Crystal record: ScV6Sn6 (P6/mmm)

The starting structure is that of ScMn6Sn6 (P6/mmm), with Mn replaced by V.

VASP relaxed the atoms and the lattice in PBE, with PBE PAW potentials (Sc_sv, V_pv, Sn_d), a 520 eV cutoff, Gaussian smearing of 0.1 eV and 6×6×3 k-points along the computed cell's own vectors. The spins are collinear and spin–orbit coupling is left out, so no moment has an orbital part. An atom's moment is the part within a sphere round it, so the atoms' moments needn't add up to the cell's.

Computing times, on virtual CPUs of a shared Intel Xeon server
Method | k-points | Work | Runs | Total CPU time
PBE (VASP) | 6×6×3 | 1 cell of 13 atoms, relaxed | 6 | 5.8 h
A total includes any relaxation, mostly from another method's geometry, and further runs for band edges, spin states, other properties or references, whose cells and meshes can differ.

The PBE formation energy is against the pure elements, each relaxed by the same method, and has no fitted corrections. In a test on known compounds, such values lay typically 0.05 eV per atom from measured enthalpies, and over 0.18 in one case of ten. It doesn't show whether the crystal is stable against other compounds.

Property | Method and value
Net spin moment of the 13-atom cell | PBE gives 0.00 μB
Formation energy | PBE gives −0.203 eV/atom
Volume | PBE gives 18.41 Å³ per atom

In PBE the state given has no atom with a moment of 0.1 μB or more, and no gap or one of under 0.1 eV. Its spins started with sizes of 2.5 μB on V. The crystal was first relaxed from a start with parallel spins, and two other patterns of signs were then tried at that geometry. Both ended with much the same moments as the first. An order that wasn't tried may lie lower. The relaxation kept the symmetry of the atoms and their starting spins. Any distortions of under 0.02 Å were then averaged out.

The crystal is hexagonal, P6/mmm (No. 191), with a = 5.466 Å, c = 9.247 Å. These and the sites are of the conventional cell, and the computed one has 13 atoms.

Element | Site | Position | Spin moment in PBE (μB)
Sc | 1a | 0, 0, 0 | 0.00
V | 6i | 0, 1/2, 0.2478 | 0.00
Sn | 2e | 0, 0, 0.3202 | 0.00
Sn | 2d | 1/3, 2/3, 1/2 | 0.00
Sn | 2c | 1/3, 2/3, 0 | 0.00

The measured lattice constant a is 5.47332 Å at 295 K (Yi et al., 2023; one of 2 reports), while PBE gives 5.466 Å. The measured lattice constant c is 9.17248 Å at 295 K (Yi et al., 2023; one of 2 reports), while PBE gives 9.247 Å.